Crystal record: NaTlFe2O4 (C2)

NaTlFe2O4 was built from TlFeS2 (C2/m) by replacing 50% of the Tl by Na in an ordered pattern, then replacing S by O.

The geometry is from PBEsol (our DFT code, 420 eV cutoff) under symmetry constraints. Single-point runs followed with the hybrid HSE06 (VASP).

Computing times, on virtual CPUs of a shared AMD EPYC server
Method | k-points | One run
PBEsol (our DFT code) | 7×7×7 | 2 min on 1 CPU
r2SCAN (our DFT code) | 7×7×7 | 1.9 min on 1 CPU
mTASK (VASP) | 7×7×7 | not given
PBE0 (VASP) | 3×3×3 | not given
HSE06 (VASP) | 4×4×4 | not given
One run is the wall time to compute the 8-atom cell from scratch, at fixed geometry with those k-points, plus any analysis of its bands, orbitals and charges, which differs between methods. Semilocal runs correct the energies, forces and stresses of PBE0 (VASP) for a coarse k-mesh, and a single run's time leaves them out.

The cell's proportions changed by 54% as it relaxed. A machine-learned potential finds that this structure, once disturbed, distorts and gains at least 14 meV per atom. Spin-orbit coupling is left out of the properties listed below, though the crystal holds Tl. Bulk NaTlFe2O4 was computed with one antiparallel order, which can lower its symmetry. At its relaxed geometry under PBEsol, the parallel order ends about 535 meV per magnetic atom higher, and no other order was tried.

The crystal is monoclinic (C2). Its primitive cell in JSON:
{"lattice_angstrom": [[5.5846, -2.27, 1.2939], [5.5021, 2.2826, 0.0273], [-2.2273, -1.2076, 5.621]], "species": ["O", "O", "O", "O", "Fe", "Fe", "Na", "Tl"], "fractional": [[0.0909, 0.1675, 0.0199], [0.9227, 0.8064, 0.952], [0.6476, 0.3325, 0.7415], [0.3544, 0.6936, 0.2709], [0.7389, 0.25, 0.0111], [0.2621, 0.75, 0.9879], [0.0781, 0.25, 0.6719], [0.9053, 0.75, 0.3447]]}

Property | Method and value
Band gap (eV) | PBEsol gives 1.08, HSE06 gives 3.14
Formation energy (eV/atom) | PBEsol gives −1.132
Volume per atom (Å³) | PBEsol gives 17.52

In PBEsol the gap is nearly direct; the valence edge is mainly O p and Fe d; the conduction edge is mainly Fe d. The hybrid HSE06 in our DFT code has no result, as it relaxes the parent to another structure. The hybrid PBE0 in our DFT code has no result, as it relaxes the parent to another structure.

At 0 K, PBEsol finds a vibration that is very soft or unstable.